Crystal record: Ta3Nb3Si4 (Amm2)

This crystal was built from Ta3Nb3Ga4 (Amm2; itself made from Nb3Ga2 by substitution) by replacing Ga by Si.

We optimised the atoms and lattice with plane-wave r2SCAN in VASP, keeping the symmetry. For comparison we relaxed it with the machine-learned potential MACE-MPA-0.

Computing times, on virtual CPUs of a shared server
Method | k-points | One run
r2SCAN (VASP) | 9×4×4 | 3.3 min on 4 CPUs
MACE-MPA-0 | n/a | under 1 s on 1 CPU
One run is the wall time to compute the 10-atom cell from scratch, at fixed geometry with those k-points, plus any analysis of its bands, orbitals and charges, which differs between methods.

The density of states is a broadened average over interpolated bands, and can be 20% or more from the value at the Fermi level itself.

The crystal is orthorhombic (Amm2). Its primitive cell in fractional coordinates:
a, b, c = 3.503, 6.708, 6.708 Å; α, β, γ = 90.06°, 90°, 90°
Si 0 0.8728 0.1278
Si 0 0.6272 0.6272
Si 0 0.3722 0.3722
Si 0 0.1278 0.8728
Nb 0 0.5012 0.9994
Nb 0 0.9994 0.5012
Nb 0.5 0.1701 0.1701
Ta 0.5 0.671 0.3292
Ta 0.5 0.8291 0.8291
Ta 0.5 0.3292 0.671

At 0 K, MACE-MPA-0 finds no imaginary vibration in a supercell of 20 atoms.

Method | Formation energy (eV/atom) | Volume per atom (Å³) | Bulk modulus (GPa) | Density of states at E_F (states/eV per atom)
r2SCAN | −0.637 | 15.76 | n/a | 0.62
MACE-MPA-0 | −0.626 | 15.44 | 233 | n/a

It has no band gap in r2SCAN, and the states at the Fermi level are mainly Nb d and Ta d.